Crystal record: TaW2CuAl7 (Cm)

This crystal was built from TaMo2CuAl7 (Cm; itself made from Mo3Al8 by substitution) by replacing Mo by W.

Method
GPAW relaxed the cell in PBEsol, with GPAW's PBE PAW data sets, plane waves to 550 eV, Gaussian smearing of 0.1 eV. That geometry also served for r2SCAN+rVV10 (VASP). A copy was also relaxed with the machine-learned potential PET-OMAD-S.

Computing times, on virtual CPUs of a shared server
Method | k-points | One run
PBEsol (GPAW) | 9×9×4 | 1.8 min on 8 CPUs
r2SCAN+rVV10 (VASP) | 9×9×4 | not given
PET-OMAD-S | n/a | under 1 s on 1 CPU
One run is the wall time to compute the 11-atom cell from scratch, at fixed geometry with those k-points, plus any analysis of its bands, orbitals and charges, which differs between methods.

The density of states is a broadened average over interpolated bands, and can be 20% or more from the value at the Fermi level itself. A review of the runs doubts the density of states, as the average over energy may be far from the value at the Fermi level itself, and can even change the other way.

Structure
data_TaW2CuAl7
_symmetry_space_group_name_H-M 'Cm'
_symmetry_Int_Tables_number 8
_cell_length_a 9.288
_cell_length_b 3.712
_cell_length_c 9.745
_cell_angle_alpha 90
_cell_angle_beta 102.38
_cell_angle_gamma 90
loop_
_atom_site_label
_atom_site_fract_x
_atom_site_fract_y
_atom_site_fract_z
Al1 0.7345 0 0.0747
Al2 0.5407 0 0.8227
Al3 0.4565 0 0.1725
Al4 0.8093 0 0.7444
Al5 0.1885 0 0.2647
Al6 0.6387 0 0.4545
Al7 0.3576 0 0.5535
Cu1 0.272 0 0.909
W1 0.0063 0 0.0025
W2 0.0802 0 0.6399
Ta1 0.9157 0 0.3616

Properties
Property | Method and value
Formation energy (eV/atom) | PBEsol gives −0.127, PET-OMAD-S gives −0.158
Volume per atom (Å³) | PBEsol gives 14.92, PET-OMAD-S gives 14.84
Bulk modulus (GPa) | PET-OMAD-S gives 148
Density of states within 0.4 eV of E_F (states/eV per atom) | PBEsol gives 0.39, r2SCAN+rVV10 gives 0.35

It has no band gap in PBEsol, and the states at the Fermi level are mainly W d and Ta d. The force field EAM has no result, as it relaxes the crystal to another structure.

Stability
At 0 K, PET-OMAD-S finds no imaginary vibration in a supercell of 44 atoms.